Relaxed structures: WSe2

In a sheet of strained WSe2, one Se atom in 24 was replaced by P, Sb or Bi. All runs used one cell of 36 atoms, in which the atoms relaxed at a fixed lattice.

A sheet of WSe2, under +1% of biaxial strain in its plane, relaxed in PBE (GPAW):
36
Lattice="0 11.6213 0 -10.0644 -5.8107 0 0 0 16.3726" pbc="T T F"
Se -8.387 -4.842 6.52
Se -6.71 -1.937 6.52
Se -3.355 -1.937 6.52
Se -8.387 0.968 6.52
Se -5.032 0.968 6.52
Se -1.677 0.968 6.52
Se -6.71 3.874 6.52
Se -3.355 3.874 6.52
Se 0 3.874 6.52
Se -5.032 6.779 6.52
Se -1.677 6.779 6.52
Se 0 9.684 6.52
W -6.71 -3.874 8.186
W -8.387 -0.968 8.186
W -5.032 -0.968 8.186
W -1.677 -0.968 8.186
W -6.71 1.937 8.186
W -3.355 1.937 8.186
W 0 1.937 8.186
W -8.387 4.842 8.186
W -5.032 4.842 8.186
W -1.677 4.842 8.186
W -3.355 7.748 8.186
W 0 7.748 8.186
Se -8.387 -4.842 9.853
Se -6.71 -1.937 9.853
Se -3.355 -1.937 9.853
Se -8.387 0.968 9.853
Se -5.032 0.968 9.853
Se -1.677 0.968 9.853
Se -6.71 3.874 9.853
Se -3.355 3.874 9.853
Se 0 3.874 9.853
Se -5.032 6.779 9.853
Se -1.677 6.779 9.853
Se 0 9.684 9.853

P substituting for Se in a sheet of WSe2, under +1% of biaxial strain in its plane, 1 in 24, spin-polarized, relaxed in PBE (GPAW):
36
Lattice="0 11.6213 0 -10.0644 -5.8107 0 0 0 16.3726" pbc="T T F"
Se -8.387 -4.842 6.462
Se -10.06 -1.931 6.525
Se -6.714 -1.931 6.525
Se -3.36 -1.94 6.529
Se -8.387 0.975 6.529
Se -5.032 0.968 6.532
Se -1.68 0.962 6.525
Se -6.703 3.875 6.525
Se -3.349 3.871 6.529
Se -5.03 6.772 6.525
Se -1.677 6.779 6.532
Se -0.007 9.686 6.525
W -10.029 -3.894 8.177
W -6.745 -3.894 8.177
W -8.387 -0.962 8.193
W -5.036 -0.97 8.195
W -1.683 -0.972 8.193
W -6.709 1.941 8.195
W -3.352 1.934 8.195
W -5.027 4.839 8.193
W -1.673 4.841 8.195
W -8.387 4.883 8.177
W -3.358 7.745 8.195
W -0.001 7.752 8.195
P -8.387 -4.842 9.73
Se -10.053 -1.959 9.854
Se -6.721 -1.959 9.854
Se -3.359 -1.939 9.862
Se -8.387 0.973 9.862
Se -5.032 0.968 9.864
Se -1.652 0.969 9.854
Se -10.051 3.895 9.854
Se -6.723 3.895 9.854
Se -3.351 3.871 9.862
Se -5.058 6.78 9.854
Se -1.677 6.779 9.864

Sb substituting for Se in a sheet of WSe2, under +1% of biaxial strain in its plane, 1 in 24, relaxed in PBE (GPAW):
36
Lattice="0 11.6213 0 -10.0644 -5.8107 0 0 0 16.3726" pbc="T T F"
Se -8.387 -4.842 6.537
Se -6.709 -1.937 6.509
Se -3.351 -1.935 6.51
Se -8.387 0.965 6.51
Se -5.032 0.968 6.503
Se -1.678 0.969 6.509
Se -6.71 3.873 6.509
Se -3.358 3.876 6.51
Se -0.001 3.874 6.509
Se -5.032 6.78 6.509
Se -1.677 6.779 6.503
Se 0 9.684 6.509
W -10.063 -3.875 8.184
W -6.711 -3.875 8.184
W -8.387 -0.972 8.176
W -5.032 -0.965 8.173
W -1.674 -0.967 8.176
W -6.706 1.935 8.173
W -3.358 1.935 8.173
W -8.387 4.844 8.184
W -5.035 4.844 8.176
W -1.677 4.846 8.173
W -3.352 7.746 8.173
W -0.003 7.746 8.173
Se -6.707 -1.933 9.845
Se -3.354 -1.937 9.84
Se -8.387 0.968 9.84
Se -5.032 0.968 9.843
Se -1.682 0.968 9.845
Se -6.707 3.87 9.845
Se -3.355 3.874 9.84
Se -0.002 3.877 9.845
Se -5.028 6.779 9.845
Se -1.677 6.779 9.843
Se -0.002 9.681 9.845
Sb -8.387 -4.842 10.187

Bi substituting for Se in a sheet of WSe2, under +1% of biaxial strain in its plane, 1 in 24, relaxed in PBE (GPAW):
36
Lattice="0 11.6213 0 -10.0644 -5.8107 0 0 0 16.3726" pbc="T T F"
Se -8.387 -4.842 6.544
Se -6.706 -1.94 6.506
Se -3.349 -1.933 6.506
Se -8.387 0.961 6.506
Se -5.032 0.968 6.497
Se -1.676 0.973 6.506
Se -10.06 3.873 6.506
Se -6.714 3.873 6.506
Se -3.361 3.877 6.506
Se -0.003 3.871 6.506
Se -5.033 6.783 6.506
Se -1.677 6.779 6.497
W -6.709 -3.874 8.182
W -8.387 -0.976 8.172
W -5.03 -0.964 8.168
W -1.671 -0.965 8.172
W -6.707 1.933 8.168
W -3.359 1.936 8.168
W 0 1.937 8.182
W -8.387 4.842 8.182
W -5.039 4.846 8.172
W -1.679 4.847 8.168
W -3.35 7.747 8.168
W -0.003 7.744 8.168
Se -6.706 -1.929 9.842
Se -3.352 -1.935 9.834
Se -8.387 0.965 9.834
Se -5.032 0.968 9.838
Se -1.686 0.968 9.842
Se -6.705 3.867 9.842
Se -3.358 3.876 9.834
Se -0.004 3.881 9.842
Se -5.024 6.779 9.842
Se -1.677 6.779 9.838
Se -0.005 9.677 9.842
Bi -8.387 -4.842 10.317
